Crystal record: Rb4SnPtBr12 (P-3m1)

This crystal was derived from Rb4TiPtF12 (P-3m1; itself made from Cs2PtF6 by substitution) by replacing F by Br, then replacing Ti by Sn.

We optimised the atoms and lattice with plane-wave PBEsol in GPAW, keeping the symmetry. We then ran the hybrid HSE06 (VASP) on the result. For comparison we relaxed it with the machine-learned potential SevenNet-0.

Computing times, on virtual CPUs of a shared server
Method | k-points | One run
PBEsol (GPAW) | 3×3×2 | 2.6 min on 4 CPUs
HSE06 (VASP) | 2×2×1 | not given
SevenNet-0 | n/a | under 1 s on 1 CPU
One run is the wall time to compute the 18-atom cell from scratch, at fixed geometry with those k-points, plus any analysis of its bands, orbitals and charges, which differs between methods.

Spin-orbit coupling is left out of the properties listed below, though the crystal holds Pt. The formation energy's elemental references include the Br2 molecule.

data_Rb4SnPtBr12
_symmetry_space_group_name_H-M 'P-3m1'
_symmetry_Int_Tables_number 164
_cell_length_a 7.356
_cell_length_b 7.356
_cell_length_c 13.196
_cell_angle_alpha 90
_cell_angle_beta 90
_cell_angle_gamma 120
loop_
_atom_site_label
_atom_site_fract_x
_atom_site_fract_y
_atom_site_fract_z
Br1 0.3357 0.1678 0.386
Br2 0.1597 0.3195 0.1073
Sn1 0 0 0.5
Rb1 0.3333 0.6667 0.3987
Rb2 0.6667 0.3333 0.1011
Pt1 0 0 0

Property | PBEsol | HSE06 | SevenNet-0
Band gap (eV) | 1.28 | 2.44 | n/a
Formation energy (eV/atom) | −1.240 | n/a | −1.221
Volume per atom (Å³) | 34.35 | n/a | 37.33
Bulk modulus (GPa) | n/a | n/a | 10

In PBEsol the gap is direct; the valence edge is mainly Br p; the conduction edge is mainly Br p and Sn s. Local-orbital PBE in the program CP2K disagrees on the volume per atom, giving 40.08 Å³.

At 0 K, SevenNet-0 finds no imaginary vibration in a supercell of 72 atoms.